Orthorhombic GeSn3TeSe3 from first principles

GeSn3TeSe3 was built from PbSn3Te4 (Cmmm) by replacing 75% of the Te by Se in an ordered pattern, then replacing Pb by Ge.

Method
Structure relaxed by r2SCAN in the program VASP. Relaxed separately: PBEsol (VASP) and the machine-learned potential PET-MAD-S 1.6.

Computing times, on virtual CPUs of a shared Intel Xeon server
Method | k-points | One run
r2SCAN (VASP) | 5×5×9 | 4.4 min on 2 CPUs
PBEsol (VASP) | 5×5×9 | 4 min on 1 CPU
MS-PBEl (VASP) | 5×5×9 | 4.1 min on 2 CPUs
PET-MAD-S 1.6 | n/a | under 1 s on 1 CPU
One run is the wall time to compute the 8-atom cell from scratch, at fixed geometry with those k-points, plus any analysis of its bands, orbitals and charges, which differs between methods.

A machine-learned potential finds that this structure, once disturbed, distorts and gains at least 8 meV per atom.

Structure
The crystal is orthorhombic (Amm2). Its primitive cell in POSCAR format:
GeSn3TeSe3
1.0
4.4098 -6.0456 0
4.4098 6.0456 0
0 0 4.1971
Sn Se Te Ge
3 3 1 1
Direct
0.4781 0.4781 0
0.9868 0.4722 0.5
0.4722 0.9868 0.5
0.2658 0.2658 0.5
0.7693 0.2583 0
0.2583 0.7693 0
0.779 0.779 0.5
0.9904 0.9904 0

Ge has 2 Se at 2.96 and 2 Te at 2.81 Å.

Stability
At 0 K, PET-MAD-S 1.6 finds it unstable, with imaginary vibration at the zone centre (down to 91i cm⁻¹).

Properties
Property | Method and value
Formation energy (eV/atom) | r2SCAN gives −0.298, PBEsol gives −0.339, PET-MAD-S 1.6 gives −0.302
Volume per atom (Å³) | r2SCAN gives 27.97, PBEsol gives 26.37, PET-MAD-S 1.6 gives 28.04

It has no band gap in r2SCAN.